Relaxed structures: AgIn

Biaxial strain was applied to AgIn in the (001) plane. Positive strain is tensile. The atoms and the rest of the lattice relaxed, so that the only stress is the imposed one.

AgIn (P4/mmm), unstable to distortion according to a learned potential, relaxed in LDA (VASP):
{"group": "P4/mmm", "cell": {"a": 3.04, "c": 4.125}, "sites": [["Ag", "1d", 0.5, 0.5, 0.5], ["In", "1a", 0, 0, 0]]}

AgIn (P4/mmm), +1.2% biaxial strain in the (001) plane, relaxed in LDA (VASP):
{"group": "P4/mmm", "cell": {"a": 3.076, "c": 4.077}, "sites": [["Ag", "1d", 0.5, 0.5, 0.5], ["In", "1a", 0, 0, 0]]}

AgIn (P4/mmm), +2.4% biaxial strain in the (001) plane, relaxed in LDA (VASP):
{"group": "P4/mmm", "cell": {"a": 3.113, "c": 4.008}, "sites": [["Ag", "1d", 0.5, 0.5, 0.5], ["In", "1a", 0, 0, 0]]}

AgIn (P4/mmm), +3.6% biaxial strain in the (001) plane, relaxed in LDA (VASP):
{"group": "P4/mmm", "cell": {"a": 3.149, "c": 3.948}, "sites": [["Ag", "1d", 0.5, 0.5, 0.5], ["In", "1a", 0, 0, 0]]}

AgIn (P4/mmm), +3.6% biaxial strain in the (001) plane, other dimensions held, relaxed in LDA (VASP):
{"group": "P4/mmm", "cell": {"a": 3.149, "c": 4.125}, "sites": [["Ag", "1d", 0.5, 0.5, 0.5], ["In", "1a", 0, 0, 0]]}
